Crystal record: Al4PN3 (P-43m)

Al4PN3 was derived from BN (F-43m) by replacing B by Al, then replacing 25% of the N by P in an ordered pattern.

We optimised the atoms and lattice with plane-wave PBEsol in Quantum ESPRESSO, keeping the symmetry.

Computing times, on virtual CPUs of a shared server
Method | k-points | One run
PBEsol (Quantum ESPRESSO) | 8×8×8 | 68 s on 1 CPU
One run is the wall time to compute the 8-atom cell from scratch, at fixed geometry with those k-points, plus any analysis of its bands, orbitals and charges, which differs between methods.

The formation energy's elemental references include orthorhombic P. The hardness isn't simulated, but is estimated as 0.151 times the shear modulus, by Teter's empirical rule. In tests on known covalent crystals, that was typically within 20% of the measured hardness, and at times 50% off. It leaves out the hardening of real samples by alloying, dopants and other defects.

data_Al4PN3
_symmetry_space_group_name_H-M 'P-43m'
_symmetry_Int_Tables_number 215
_cell_length_a 4.657
_cell_length_b 4.657
_cell_length_c 4.657
_cell_angle_alpha 90
_cell_angle_beta 90
_cell_angle_gamma 90
loop_
_atom_site_label
_atom_site_fract_x
_atom_site_fract_y
_atom_site_fract_z
Al1 0.2728 0.2728 0.7272
P1 0 0 0
N1 0 0.5 0.5

Al has 3 N at 1.96 and 1 P at 2.20 Å.

Property | PBEsol
Formation energy (eV/atom) | −0.985
Volume per atom (Å³) | 12.62
Bulk modulus (GPa) | 155
Vickers hardness estimate (GPa) | 12.5
Shear modulus (GPa) | 83
Debye temperature from elasticity (K) | 751

It has no band gap in PBEsol.

At 0 K, PBEsol finds no imaginary vibration at the zone centre. Its PBEsol energy of mixing from AlN and AlP in the F-43m structure is +268 meV/atom.